Relaxed structures: HfSn2S4Se2

One point defect at a time was put into HfSn2S4Se2: Se vacancy (next to 3 Hf); Se vacancy (next to 3 Sn); Se-on-Sn antisite (next to 3 S and 3 Se). The perfect cell has 36 atoms. Its lattice was held, and the atoms relaxed.

HfSn2S4Se2 (P3m1), relaxed in PBE+D3(BJ) (our DFT code):
{"group": "P3m1", "cell": {"a": 3.695, "c": 17.666}, "sites": [["Hf", "1a", 0, 0, 0.6763], ["S", "1b", "1/3", "2/3", 0.2418], ["S", "1b", "1/3", "2/3", 0.9168], ["S", "1c", "2/3", "1/3", 0.083], ["S", "1c", "2/3", "1/3", 0.7547], ["Se", "1b", "1/3", "2/3", 0.5844], ["Se", "1c", "2/3", "1/3", 0.4177], ["Sn", "1a", 0, 0, 0.3254], ["Sn", "1a", 0, 0, 0]]}

HfSn2S4Se2 (P3m1), relaxed in LDA (VASP):
{"group": "P3m1", "cell": {"a": 3.658, "c": 17.392}, "sites": [["Hf", "1a", 0, 0, 0.3239], ["S", "1b", "1/3", "2/3", 0.0838], ["S", "1b", "1/3", "2/3", 0.7594], ["S", "1c", "2/3", "1/3", 0.2453], ["S", "1c", "2/3", "1/3", 0.9156], ["Se", "1b", "1/3", "2/3", 0.416], ["Se", "1c", "2/3", "1/3", 0.5815], ["Sn", "1a", 0, 0, 0.6747], ["Sn", "1a", 0, 0, 0.9997]]}

A neutral Se vacancy (next to 3 Hf) in HfSn2S4Se2 (P3m1), 36-atom cell, spin-polarized, relaxed in PBE+D3(BJ) (our DFT code):
{"group": "P3m1", "cell": {"a": 7.39, "c": 17.666}, "sites": [["Hf", "1b", "1/3", "2/3", 0.3247], ["Hf", "3d", 0.3424, 0.1712, 0.3219], ["S", "1a", 0, 0, 0.0848], ["S", "1a", 0, 0, 0.7574], ["S", "1c", "2/3", "1/3", 0.2429], ["S", "1c", "2/3", "1/3", 0.9183], ["S", "3d", 0.0001, 0.5, 0.0849], ["S", "3d", 0.0012, 0.5006, 0.7566], ["S", "3d", 0.1648, 0.3296, 0.247], ["S", "3d", 0.1667, 0.3335, 0.9185], ["Se", "1c", "2/3", "1/3", 0.5815], ["Se", "3d", 0.1648, 0.3297, 0.5803], ["Se", "3d", 0.5017, 0.0033, 0.4161], ["Sn", "1b", "1/3", "2/3", 0.0014], ["Sn", "1b", "1/3", "2/3", 0.6717], ["Sn", "3d", 0.3332, 0.1666, 0.0014], ["Sn", "3d", 0.3333, 0.1666, 0.6738]]}

A neutral Se vacancy (next to 3 Sn) in HfSn2S4Se2 (P3m1), 36-atom cell, relaxed in PBE+D3(BJ) (our DFT code):
35
Lattice="7.3898 0 0 -3.6949 6.3998 0 0 0 17.666" pbc="T T T"
Sn 3.636 0.029 0.018
Sn 7.332 0.029 0.014
Sn 1.789 3.229 0.014
Sn 5.479 3.231 0.012
S -0.053 2.159 1.482
S 3.643 2.162 1.485
S -1.903 5.356 1.485
S 1.79 5.362 1.487
S 1.939 1.009 4.355
S 5.621 1.023 4.369
S 0.073 4.213 4.369
S 3.795 4.204 4.366
Hf 1.934 3.149 5.733
Hf -3.611 6.343 5.733
Hf 0.088 6.344 5.748
Hf -1.757 3.143 5.782
Se 0.105 2.068 7.358
Se 3.77 2.076 7.39
Se -1.764 5.29 7.39
Se 1.935 5.278 7.358
Se 5.798 1.072 10.251
Se 0.119 4.035 10.251
Se 3.66 4.282 10.311
Sn 3.395 0.168 11.372
Sn 5.506 3.216 11.907
Sn 1.805 3.392 12.145
Sn 3.503 6.334 12.145
S -0.033 2.147 13.448
S 3.618 2.188 13.354
S -1.937 5.365 13.354
S 1.483 5.539 13.36
S 1.794 1.093 16.216
S 5.478 1.104 16.214
S -0.069 4.296 16.214
S 3.62 4.305 16.209

A neutral Se-on-Sn antisite (next to 3 S and 3 Se) in HfSn2S4Se2 (P3m1), 36-atom cell, relaxed in PBE+D3(BJ) (our DFT code):
{"group": "P3m1", "cell": {"a": 7.39, "c": 17.666}, "sites": [["Hf", "1a", 0, 0, 0.3239], ["Hf", "3d", 0.0003, 0.5001, 0.3244], ["S", "1b", "1/3", "2/3", 0.246], ["S", "1b", "1/3", "2/3", 0.9164], ["S", "1c", "2/3", "1/3", 0.0829], ["S", "1c", "2/3", "1/3", 0.7575], ["S", "3d", 0.165, 0.3301, 0.7574], ["S", "3d", 0.1667, 0.3334, 0.0829], ["S", "3d", 0.3333, 0.1667, 0.9167], ["S", "3d", 0.3342, 0.1671, 0.2459], ["Se", "1a", 0, 0, 0.6682], ["Se", "1b", "1/3", "2/3", 0.5828], ["Se", "1c", "2/3", "1/3", 0.4171], ["Se", "3d", 0.1664, 0.3329, 0.416], ["Se", "3d", 0.3294, 0.1647, 0.5823], ["Sn", "1a", 0, 0, 0.9996], ["Sn", "3d", 0.0036, 0.5018, 0.6767], ["Sn", "3d", 0.5, 0, 0.9996]]}

A neutral Se-on-Sn antisite (next to 3 S and 3 Se) in HfSn2S4Se2 (P3m1), 36-atom cell, relaxed in LDA (VASP):
{"group": "P3m1", "cell": {"a": 7.315, "c": 17.392}, "sites": [["Hf", "1a", 0, 0, 0.3241], ["Hf", "3d", 0.0003, 0.5001, 0.3248], ["S", "1b", "1/3", "2/3", 0.2463], ["S", "1b", "1/3", "2/3", 0.9148], ["S", "1c", "2/3", "1/3", 0.0834], ["S", "1c", "2/3", "1/3", 0.7588], ["S", "3d", 0.1645, 0.3291, 0.7585], ["S", "3d", 0.1667, 0.3334, 0.0834], ["S", "3d", 0.3333, 0.1666, 0.9151], ["S", "3d", 0.3344, 0.1672, 0.2461], ["Se", "1a", 0, 0, 0.6691], ["Se", "1b", "1/3", "2/3", 0.5822], ["Se", "1c", "2/3", "1/3", 0.4178], ["Se", "3d", 0.1664, 0.3327, 0.4165], ["Se", "3d", 0.3292, 0.1646, 0.5815], ["Sn", "1a", 0, 0, 0.9991], ["Sn", "3d", 0.003, 0.5015, 0.6765], ["Sn", "3d", 0.5, 0.0001, 0.9991]]}
